Relaxed structures: Mg3Ru2Ga3

In Mg3Ru2Ga3, one Ru atom in 6 was replaced by Co, Ni or Pt. All runs used one cell of 24 atoms, in which the atoms and the lattice relaxed.

Mg3Ru2Ga3 (P-62m), relaxed in r2SCAN+rVV10:
{"group": "P-62m", "cell": {"a": 7.06, "c": 3.0}, "sites": [["Ga", "3g", 0, 0.4164, 0.5], ["Mg", "3f", 0, 0.7573, 0], ["Ru", "2c", "1/3", "2/3", 0]]}

Mg3Ru2Ga3 (P-62m), relaxed in HSE06:
{"group": "P-62m", "cell": {"a": 7.067, "c": 3.026}, "sites": [["Ga", "3g", 0, 0.5789, 0.5], ["Mg", "3f", 0, 0.2422, 0], ["Ru", "2c", "1/3", "2/3", 0]]}

Mg3Ru2Ga3 (P-62m), relaxed in HISS:
{"group": "P-62m", "cell": {"a": 7.039, "c": 3.012}, "sites": [["Ga", "3g", 0, 0.5782, 0.5], ["Mg", "3f", 0, 0.2425, 0], ["Ru", "2c", "1/3", "2/3", 0]]}

Co substituting for Ru in Mg3Ru2Ga3 (P-62m), 1 in 6, relaxed in r2SCAN:
{"group": "P-6", "cell": {"a": 7.07, "c": 8.928}, "sites": [["Co", "1e", "2/3", "1/3", 0], ["Ga", "3k", 0.4155, 0.0008, 0.5], ["Ga", "6l", 0.4167, 0.0026, 0.1625], ["Mg", "3j", 0.2458, 0.2422, 0], ["Mg", "6l", 0.0007, 0.757, 0.3334], ["Ru", "1c", "1/3", "2/3", 0], ["Ru", "2h", "1/3", "2/3", 0.3323], ["Ru", "2i", "2/3", "1/3", 0.3275]]}

Co substituting for Ru in Mg3Ru2Ga3 (P-62m), 1 in 6, relaxed in PBEsol:
{"group": "P-6", "cell": {"a": 7.052, "c": 8.904}, "sites": [["Co", "1e", "2/3", "1/3", 0], ["Ga", "3k", 0.4169, 0.0007, 0.5], ["Ga", "6l", 0.4179, 0.0027, 0.1627], ["Mg", "3j", 0.2448, 0.2412, 0], ["Mg", "6l", 0.0008, 0.7582, 0.3333], ["Ru", "1c", "1/3", "2/3", 0], ["Ru", "2h", "1/3", "2/3", 0.3323], ["Ru", "2i", "2/3", "1/3", 0.3282]]}

Co substituting for Ru in Mg3Ru2Ga3 (P-62m), 1 in 6, relaxed in r2SCAN+rVV10:
{"group": "P-6", "cell": {"a": 7.052, "c": 8.896}, "sites": [["Co", "1e", "2/3", "1/3", 0], ["Ga", "3k", 0.4151, 0.0008, 0.5], ["Ga", "6l", 0.4165, 0.0028, 0.1625], ["Mg", "3j", 0.2456, 0.242, 0], ["Mg", "6l", 0.0008, 0.7573, 0.3334], ["Ru", "1c", "1/3", "2/3", 0], ["Ru", "2h", "1/3", "2/3", 0.3323], ["Ru", "2i", "2/3", "1/3", 0.3276]]}

Co substituting for Ru in Mg3Ru2Ga3 (P-62m), 1 in 6, relaxed in HSE06:
{"group": "P-6", "cell": {"a": 7.063, "c": 8.973}, "sites": [["Co", "1e", "2/3", "1/3", 0], ["Ga", "3k", 0.0001, 0.4202, 0.5], ["Ga", "6l", 0.4208, 0.0024, 0.1629], ["Mg", "3j", 0.2451, 0.2418, 0], ["Mg", "6l", 0.0004, 0.7571, 0.3328], ["Ru", "1c", "1/3", "2/3", 0], ["Ru", "2h", "1/3", "2/3", 0.3325], ["Ru", "2i", "2/3", "1/3", 0.328]]}

Co substituting for Ru in Mg3Ru2Ga3 (P-62m), 1 in 6, relaxed in HISS:
{"group": "P-6", "cell": {"a": 7.035, "c": 8.931}, "sites": [["Co", "1e", "2/3", "1/3", 0], ["Ga", "3k", 0.0006, 0.4213, 0.5], ["Ga", "6l", 0.4213, 0.0025, 0.1628], ["Mg", "3j", 0.2454, 0.242, 0], ["Mg", "6l", 0.0001, 0.7566, 0.3327], ["Ru", "1c", "1/3", "2/3", 0], ["Ru", "2h", "1/3", "2/3", 0.3323], ["Ru", "2i", "2/3", "1/3", 0.3278]]}

Ni substituting for Ru in Mg3Ru2Ga3 (P-62m), 1 in 6, relaxed in r2SCAN:
{"group": "P-6", "cell": {"a": 7.091, "c": 8.9}, "sites": [["Ga", "3k", 0.4153, 0.0021, 0.5], ["Ga", "6l", 0.0024, 0.4139, 0.1647], ["Mg", "3j", 0.2473, 0.2424, 0], ["Mg", "6l", 0.2439, 0.2436, 0.3337], ["Ni", "1e", "2/3", "1/3", 0], ["Ru", "1c", "1/3", "2/3", 0], ["Ru", "2h", "1/3", "2/3", 0.3339], ["Ru", "2i", "2/3", "1/3", 0.3243]]}

Ni substituting for Ru in Mg3Ru2Ga3 (P-62m), 1 in 6, relaxed in PBEsol:
{"group": "P-6", "cell": {"a": 7.072, "c": 8.877}, "sites": [["Ga", "3k", 0.4167, 0.002, 0.5], ["Ga", "6l", 0.0018, 0.4148, 0.1647], ["Mg", "3j", 0.2459, 0.2416, 0], ["Mg", "6l", 0.2427, 0.2425, 0.3336], ["Ni", "1e", "2/3", "1/3", 0], ["Ru", "1c", "1/3", "2/3", 0], ["Ru", "2h", "1/3", "2/3", 0.3337], ["Ru", "2i", "2/3", "1/3", 0.3253]]}

Ni substituting for Ru in Mg3Ru2Ga3 (P-62m), 1 in 6, relaxed in r2SCAN+rVV10:
{"group": "P-6", "cell": {"a": 7.073, "c": 8.868}, "sites": [["Ga", "3k", 0.4149, 0.0022, 0.5], ["Ga", "6l", 0.0021, 0.4134, 0.1646], ["Mg", "3j", 0.2471, 0.2422, 0], ["Mg", "6l", 0.2436, 0.2433, 0.3337], ["Ni", "1e", "2/3", "1/3", 0], ["Ru", "1c", "1/3", "2/3", 0], ["Ru", "2h", "1/3", "2/3", 0.3338], ["Ru", "2i", "2/3", "1/3", 0.3244]]}

Ni substituting for Ru in Mg3Ru2Ga3 (P-62m), 1 in 6, relaxed in HSE06:
{"group": "P-6", "cell": {"a": 7.086, "c": 8.952}, "sites": [["Ga", "3k", 0.4197, 0.0012, 0.5], ["Ga", "6l", 0.0039, 0.4185, 0.1657], ["Mg", "3j", 0.2466, 0.2421, 0], ["Mg", "6l", 0.2441, 0.2429, 0.3334], ["Ni", "1e", "2/3", "1/3", 0], ["Ru", "1c", "1/3", "2/3", 0], ["Ru", "2h", "1/3", "2/3", 0.3341], ["Ru", "2i", "2/3", "1/3", 0.3253]]}

Ni substituting for Ru in Mg3Ru2Ga3 (P-62m), 1 in 6, relaxed in HISS:
{"group": "P-6", "cell": {"a": 7.058, "c": 8.912}, "sites": [["Ga", "3k", 0.4203, 0.001, 0.5], ["Ga", "6l", 0.0044, 0.4194, 0.1659], ["Mg", "3j", 0.2474, 0.2421, 0], ["Mg", "6l", 0.2445, 0.2429, 0.3334], ["Ni", "1e", "2/3", "1/3", 0], ["Ru", "1c", "1/3", "2/3", 0], ["Ru", "2h", "1/3", "2/3", 0.3341], ["Ru", "2i", "2/3", "1/3", 0.3252]]}

Pt substituting for Ru in Mg3Ru2Ga3 (P-62m), 1 in 6, relaxed in r2SCAN:
{"group": "P-6", "cell": {"a": 7.114, "c": 8.983}, "sites": [["Ga", "3k", 0.4163, 0.0035, 0.5], ["Ga", "6l", 0.0087, 0.4147, 0.1703], ["Mg", "3j", 0.2459, 0.2435, 0], ["Mg", "6l", 0.2439, 0.2429, 0.3345], ["Pt", "1e", "2/3", "1/3", 0], ["Ru", "1c", "1/3", "2/3", 0], ["Ru", "2h", "1/3", "2/3", 0.337], ["Ru", "2i", "2/3", "1/3", 0.3275]]}

Pt substituting for Ru in Mg3Ru2Ga3 (P-62m), 1 in 6, relaxed in PBEsol:
{"group": "P-6", "cell": {"a": 7.097, "c": 8.951}, "sites": [["Ga", "3k", 0.4178, 0.0035, 0.5], ["Ga", "6l", 0.0084, 0.4158, 0.1701], ["Mg", "3j", 0.2441, 0.2427, 0], ["Mg", "6l", 0.2428, 0.2419, 0.3343], ["Pt", "1e", "2/3", "1/3", 0], ["Ru", "1c", "1/3", "2/3", 0], ["Ru", "2h", "1/3", "2/3", 0.3369], ["Ru", "2i", "2/3", "1/3", 0.3278]]}

Pt substituting for Ru in Mg3Ru2Ga3 (P-62m), 1 in 6, relaxed in r2SCAN+rVV10:
{"group": "P-6", "cell": {"a": 7.095, "c": 8.949}, "sites": [["Ga", "3k", 0.4159, 0.0035, 0.5], ["Ga", "6l", 0.0085, 0.4142, 0.1702], ["Mg", "3j", 0.2455, 0.2432, 0], ["Mg", "6l", 0.2436, 0.2427, 0.3345], ["Pt", "1e", "2/3", "1/3", 0], ["Ru", "1c", "1/3", "2/3", 0], ["Ru", "2h", "1/3", "2/3", 0.3369], ["Ru", "2i", "2/3", "1/3", 0.3276]]}

Pt substituting for Ru in Mg3Ru2Ga3 (P-62m), 1 in 6, relaxed in HSE06:
{"group": "P-6", "cell": {"a": 7.114, "c": 9.018}, "sites": [["Ga", "3k", 0.4211, 0.003, 0.5], ["Ga", "6l", 0.0098, 0.4201, 0.1705], ["Mg", "3j", 0.2448, 0.2436, 0], ["Mg", "6l", 0.2439, 0.2424, 0.3343], ["Pt", "1e", "2/3", "1/3", 0], ["Ru", "1c", "1/3", "2/3", 0], ["Ru", "2h", "1/3", "2/3", 0.3368], ["Ru", "2i", "2/3", "1/3", 0.3276]]}

Pt substituting for Ru in Mg3Ru2Ga3 (P-62m), 1 in 6, relaxed in HISS:
{"group": "P-6", "cell": {"a": 7.088, "c": 8.976}, "sites": [["Ga", "3k", 0.4217, 0.0029, 0.5], ["Ga", "6l", 0.0101, 0.4212, 0.1707], ["Mg", "3j", 0.245, 0.2438, 0], ["Mg", "6l", 0.2442, 0.2426, 0.3344], ["Pt", "1e", "2/3", "1/3", 0], ["Ru", "1c", "1/3", "2/3", 0], ["Ru", "2h", "1/3", "2/3", 0.3367], ["Ru", "2i", "2/3", "1/3", 0.3276]]}
